MnRu4Ir (Pm)

MnRu4Ir was derived from MnIr5 (P2/m) by replacing 80% of the Ir by Ru in an ordered pattern.

PBEsol: plane-wave DFT (GPAW), gave the structure
PET-OMat-S: machine-learned potential, relaxed for itself
r2SCAN: meta-GGA DFT (VASP), at the PBEsol geometry
TASK: meta-GGA DFT (VASP), at the PBEsol geometry

Computing times, on virtual CPUs of a shared Intel Xeon server
Method | k-points | One run
PBEsol (GPAW) | 7×13×5 | 9.5 min on 8 CPUs
r2SCAN (VASP) | 7×13×5 | not given
TASK (VASP) | 7×13×5 | not given
PET-OMat-S | n/a | under 1 s on 1 CPU
PBEsol+DMFT (w2dynamics) | 14×8×6 | not given
One run is the wall time to compute the 6-atom cell from scratch, at fixed geometry with those k-points, plus any analysis of its bands, orbitals and charges, which differs between methods. DMFT's k-points and times are for primitive cells, which can have fewer atoms, and one run covers its bands and all the iterations of its loop.

The formation energy's elemental references include antiferromagnetic fcc Mn. TASK is a meta-GGA for band gaps, whose exchange depends strongly on the kinetic energy density, with LDA correlation. The density of states is a broadened average over interpolated bands, and can be 20% or more from the value at the Fermi level itself. The spins were started parallel, and another order may lie lower.

Property | Method and value
Formation energy (eV/atom) | PBEsol gives 0.050, PET-OMat-S gives 0.045
Spin moment per atom (μB) | PBEsol gives 0.20, r2SCAN gives 0.31, TASK gives 0.35
Volume per atom (Å³) | PBEsol gives 13.13, PET-OMat-S gives 13.62
Bulk modulus (GPa) | PET-OMat-S gives 217
Density of states within 0.4 eV of E_F (states/eV per atom) | PBEsol gives 1.06, r2SCAN gives 0.93, TASK gives 0.89

It has no band gap in PBEsol, and the states at the Fermi level are mainly Ru d and Mn d. Dynamical mean-field theory (PBEsol+DMFT in w2dynamics; U = 6 eV and J = 0.76 eV on Mn d; U = 4.7 eV and J = 0.62 eV on Ru d) describes the paramagnet at 600 K. Such results depend on U and J. The paramagnet is a metal whose quasiparticles are damped, so its mass enhancement is rough. It has a mass enhancement of 2.0 and unscreened d moments of up to 1.7 μB.

At 0 K, PET-OMat-S finds no imaginary vibration in a supercell of 48 atoms. In PBEsol it is unstable against its elements.

data_MnRu4Ir
_symmetry_space_group_name_H-M 'Pm'
_symmetry_Int_Tables_number 6
_cell_length_a 4.589
_cell_length_b 2.655
_cell_length_c 6.468
_cell_angle_alpha 90
_cell_angle_beta 90.03
_cell_angle_gamma 90
loop_
_atom_site_label
_atom_site_fract_x
_atom_site_fract_y
_atom_site_fract_z
Mn1 0.0006 0 0.9988
Ru1 0.4977 0.5 0.9976
Ru2 0.329 0 0.6707
Ir1 0.6698 0 0.3316
Ru3 0.1643 0.5 0.327
Ru4 0.8387 0.5 0.6744